Crystal record: Zr6Ni16SiAs6 (Fm-3m)

The starting structure is that of Zr6Ni16Si7 (Fm-3m), with the Si on one of its sites replaced by As.

VASP relaxed the atoms and the lattice in PBE, with PBE PAW potentials (Si, Ni_pv, As, Zr_sv), a 520 eV cutoff, Gaussian smearing of 0.1 eV and 4×4×4 k-points along the computed cell's own vectors. The spins are collinear and spin–orbit coupling is left out, so no moment has an orbital part. An atom's moment is the part within a sphere round it, so the atoms' moments needn't add up to the cell's.

Computing times, on virtual CPUs of a shared Intel Xeon server
Method | k-points | Work | Runs | Total CPU time
PBE (VASP) | 4×4×4 | 1 cell of 29 atoms, relaxed | 2 | 83 min
A total includes any relaxation, mostly from another method's geometry, and further runs for band edges, spin states, other properties or references, whose cells and meshes can differ.

The PBE formation energy is against the pure elements, each relaxed by the same method, and has no fitted corrections. In a test on known compounds, such values lay typically 0.05 eV per atom from measured enthalpies, and over 0.18 in one case of ten. It doesn't show whether the crystal is stable against other compounds.

The crystal is cubic (Fm-3m). Its 29-atom cell in POSCAR format:
Zr6Ni16SiAs6
1.0
0 5.8022 5.8022
5.8022 0 5.8022
5.8022 5.8022 0
Si Ni As Zr
1 16 6 6
Direct
0 0 0
0.6698 0.6698 0.6698
0.1152 0.1152 0.6543
0.8848 0.8848 0.8848
0.6698 0.9907 0.6698
0.6698 0.6698 0.9907
0.6543 0.1152 0.1152
0.1152 0.6543 0.1152
0.3302 0.3302 0.3302
0.3457 0.8848 0.8848
0.8848 0.8848 0.3457
0.8848 0.3457 0.8848
0.0093 0.3302 0.3302
0.1152 0.1152 0.1152
0.3302 0.3302 0.0093
0.9907 0.6698 0.6698
0.3302 0.0093 0.3302
0.5 0 0.5
0 0 0.5
0 0.5 0
0.5 0 0
0.5 0.5 0
0 0.5 0.5
0.2922 0.7078 0.2922
0.2922 0.2922 0.7078
0.7078 0.2922 0.2922
0.7078 0.7078 0.2922
0.2922 0.7078 0.7078
0.7078 0.2922 0.7078

Spin moments in μB, in the same order of atoms:
PBE: 0.00 0.00 0.00 0.00 0.00 0.00 0.00 0.00 0.00 0.00 0.00 0.00 0.00 0.00 0.00 0.00 0.00 0.00 0.00 0.00 0.00 0.00 0.00 0.00 0.00 0.00 0.00 0.00 0.00

Net spin moment of the 29-atom cell: PBE gives 0.00 μB
Formation energy: PBE gives −0.623 eV/atom
Volume: PBE gives 13.47 Å³ per atom

In PBE the state given has no atom with a moment of 0.1 μB or more, and no gap or one of under 0.1 eV. Its spins started with sizes of 1.5 μB on Ni. The crystal was relaxed from a start with parallel spins. No antiparallel start was tried, and one might keep its moments. The relaxation kept the symmetry of the atoms and their starting spins. Any distortions of under 0.02 Å were then averaged out.